Relaxed structures: Ca3BN3

In Ca3BN3, every B atom was replaced by Al, P or Ga. Each began in the structure of Ca3BN3, and the atoms and the lattice relaxed within its symmetry.

Ca3BN3 (P4/mmm), relaxed in MS0 (VASP):
{"group": "P4/mmm", "cell": {"a": 3.559, "c": 8.197}, "sites": [["B", "1b", 0, 0, 0.5], ["Ca", "1a", 0, 0, 0], ["Ca", "2h", 0.5, 0.5, 0.2779], ["N", "1c", 0.5, 0.5, 0], ["N", "2g", 0, 0, 0.3362]]}

Ca3BN3 (P4/mmm), relaxed in HSEsol (our DFT code):
{"group": "P4/mmm", "cell": {"a": 3.511, "c": 8.101}, "sites": [["B", "1b", 0, 0, 0.5], ["Ca", "1a", 0, 0, 0], ["Ca", "2h", 0.5, 0.5, 0.2757], ["N", "1c", 0.5, 0.5, 0], ["N", "2g", 0, 0, 0.3345]]}

Ca3BN3 (P4/mmm), relaxed in rev-vdW-DF2 (CP2K):
{"group": "P4/mmm", "cell": {"a": 3.557, "c": 8.126}, "sites": [["B", "1b", 0, 0, 0.5], ["Ca", "1a", 0, 0, 0], ["Ca", "2h", 0.5, 0.5, 0.2776], ["N", "1c", 0.5, 0.5, 0], ["N", "2g", 0, 0, 0.3328]]}

Ca3AlN3 (P4/mmm), relaxed in r2SCAN (our DFT code):
{"group": "P4/mmm", "cell": {"a": 3.547, "c": 9.019}, "sites": [["Al", "1b", 0, 0, 0.5], ["Ca", "1a", 0, 0, 0], ["Ca", "2h", 0.5, 0.5, 0.2548], ["N", "1c", 0.5, 0.5, 0], ["N", "2g", 0, 0, 0.3063]]}

Ca3AlN3 (P4/mmm), relaxed in MS0 (VASP):
{"group": "P4/mmm", "cell": {"a": 3.557, "c": 9.082}, "sites": [["Al", "1b", 0, 0, 0.5], ["Ca", "1a", 0, 0, 0], ["Ca", "2h", 0.5, 0.5, 0.2574], ["N", "1c", 0.5, 0.5, 0], ["N", "2g", 0, 0, 0.3075]]}

Ca3AlN3 (P4/mmm), relaxed in HSE06 (our DFT code):
{"group": "P4/mmm", "cell": {"a": 3.545, "c": 9.082}, "sites": [["Al", "1b", 0, 0, 0.5], ["Ca", "1a", 0, 0, 0], ["Ca", "2h", 0.5, 0.5, 0.252], ["N", "1c", 0.5, 0.5, 0], ["N", "2g", 0, 0, 0.3088]]}

Ca3AlN3 (P4/mmm), relaxed in HSEsol (our DFT code):
{"group": "P4/mmm", "cell": {"a": 3.51, "c": 9.021}, "sites": [["Al", "1b", 0, 0, 0.5], ["Ca", "1a", 0, 0, 0], ["Ca", "2h", 0.5, 0.5, 0.252], ["N", "1c", 0.5, 0.5, 0], ["N", "2g", 0, 0, 0.308]]}

Ca3PN3 (P4/mmm), unstable to distortion according to a learned potential, relaxed in PBEsol (our DFT code):
{"group": "P4/mmm", "cell": {"a": 3.512, "c": 8.449}, "sites": [["Ca", "1a", 0, 0, 0], ["Ca", "2h", 0.5, 0.5, 0.2729], ["N", "1c", 0.5, 0.5, 0], ["N", "2g", 0, 0, 0.3075], ["P", "1b", 0, 0, 0.5]]}

Ca3PN3 (P4/mmm), unstable to distortion according to a learned potential, relaxed in MS0 (VASP):
{"group": "P4/mmm", "cell": {"a": 3.572, "c": 8.528}, "sites": [["Ca", "1a", 0, 0, 0], ["Ca", "2h", 0.5, 0.5, 0.2745], ["N", "1c", 0.5, 0.5, 0], ["N", "2g", 0, 0, 0.3115], ["P", "1b", 0, 0, 0.5]]}

Ca3PN3 (P4/mmm), unstable to distortion according to a learned potential, relaxed in HSE06 (our DFT code):
{"group": "P4/mmm", "cell": {"a": 3.568, "c": 8.505}, "sites": [["Ca", "1a", 0, 0, 0], ["Ca", "2h", 0.5, 0.5, 0.2685], ["N", "1c", 0.5, 0.5, 0], ["N", "2g", 0, 0, 0.3133], ["P", "1b", 0, 0, 0.5]]}

Ca3PN3 (P4/mmm), unstable to distortion according to a learned potential, relaxed in HSEsol (our DFT code):
{"group": "P4/mmm", "cell": {"a": 3.523, "c": 8.455}, "sites": [["Ca", "1a", 0, 0, 0], ["Ca", "2h", 0.5, 0.5, 0.2687], ["N", "1c", 0.5, 0.5, 0], ["N", "2g", 0, 0, 0.3124], ["P", "1b", 0, 0, 0.5]]}

Ca3GaN3 (P4/mmm), relaxed in r2SCAN (our DFT code):
{"group": "P4/mmm", "cell": {"a": 3.558, "c": 8.961}, "sites": [["Ca", "1a", 0, 0, 0], ["Ca", "2h", 0.5, 0.5, 0.2549], ["Ga", "1b", 0, 0, 0.5], ["N", "1c", 0.5, 0.5, 0], ["N", "2g", 0, 0, 0.3027]]}

Ca3GaN3 (P4/mmm), relaxed in MS0 (VASP):
{"group": "P4/mmm", "cell": {"a": 3.57, "c": 9.025}, "sites": [["Ca", "1a", 0, 0, 0], ["Ca", "2h", 0.5, 0.5, 0.2573], ["Ga", "1b", 0, 0, 0.5], ["N", "1c", 0.5, 0.5, 0], ["N", "2g", 0, 0, 0.3025]]}

Ca3GaN3 (P4/mmm), relaxed in HSE06 (our DFT code):
{"group": "P4/mmm", "cell": {"a": 3.566, "c": 9.052}, "sites": [["Ca", "1a", 0, 0, 0], ["Ca", "2h", 0.5, 0.5, 0.2503], ["Ga", "1b", 0, 0, 0.5], ["N", "1c", 0.5, 0.5, 0], ["N", "2g", 0, 0, 0.3058]]}

Ca3GaN3 (P4/mmm), relaxed in HSEsol (our DFT code):
{"group": "P4/mmm", "cell": {"a": 3.528, "c": 8.972}, "sites": [["Ca", "1a", 0, 0, 0], ["Ca", "2h", 0.5, 0.5, 0.2511], ["Ga", "1b", 0, 0, 0.5], ["N", "1c", 0.5, 0.5, 0], ["N", "2g", 0, 0, 0.3051]]}

Ca3GaN3 (P4/mmm), relaxed in rev-vdW-DF2 (CP2K):
{"group": "P4/mmm", "cell": {"a": 3.56, "c": 9.011}, "sites": [["Ca", "1a", 0, 0, 0], ["Ca", "2h", 0.5, 0.5, 0.2565], ["Ga", "1b", 0, 0, 0.5], ["N", "1c", 0.5, 0.5, 0], ["N", "2g", 0, 0, 0.2998]]}

Ca3PN3 (P4/mmm), held on the lattice of Ca3BN3, relaxed in r2SCAN (our DFT code):
{"group": "P4/mmm", "cell": {"a": 3.547, "c": 8.107}, "sites": [["Ca", "1a", 0, 0, 0], ["Ca", "2h", 0.5, 0.5, 0.2762], ["N", "1c", 0.5, 0.5, 0], ["N", "2g", 0, 0, 0.3026], ["P", "1b", 0, 0, 0.5]]}

Ca3PN3 (P4/mmm), held on the lattice of Ca3BN3, relaxed in PBEsol (our DFT code):
{"group": "P4/mmm", "cell": {"a": 3.521, "c": 8.06}, "sites": [["Ca", "1a", 0, 0, 0], ["Ca", "2h", 0.5, 0.5, 0.2774], ["N", "1c", 0.5, 0.5, 0], ["N", "2g", 0, 0, 0.2999], ["P", "1b", 0, 0, 0.5]]}

Ca3PN3 (P4/mmm), held on the lattice of Ca3BN3, relaxed in MS0 (VASP):
{"group": "P4/mmm", "cell": {"a": 3.559, "c": 8.198}, "sites": [["Ca", "1a", 0, 0, 0], ["Ca", "2h", 0.5, 0.5, 0.2779], ["N", "1c", 0.5, 0.5, 0], ["N", "2g", 0, 0, 0.3053], ["P", "1b", 0, 0, 0.5]]}

Ca3PN3 (P4/mmm), held on the lattice of Ca3BN3, relaxed in HSE06 (our DFT code):
{"group": "P4/mmm", "cell": {"a": 3.544, "c": 8.168}, "sites": [["Ca", "1a", 0, 0, 0], ["Ca", "2h", 0.5, 0.5, 0.2721], ["N", "1c", 0.5, 0.5, 0], ["N", "2g", 0, 0, 0.3069], ["P", "1b", 0, 0, 0.5]]}

Ca3PN3 (P4/mmm), held on the lattice of Ca3BN3, relaxed in HSEsol (our DFT code):
{"group": "P4/mmm", "cell": {"a": 3.511, "c": 8.101}, "sites": [["Ca", "1a", 0, 0, 0], ["Ca", "2h", 0.5, 0.5, 0.2725], ["N", "1c", 0.5, 0.5, 0], ["N", "2g", 0, 0, 0.3057], ["P", "1b", 0, 0, 0.5]]}
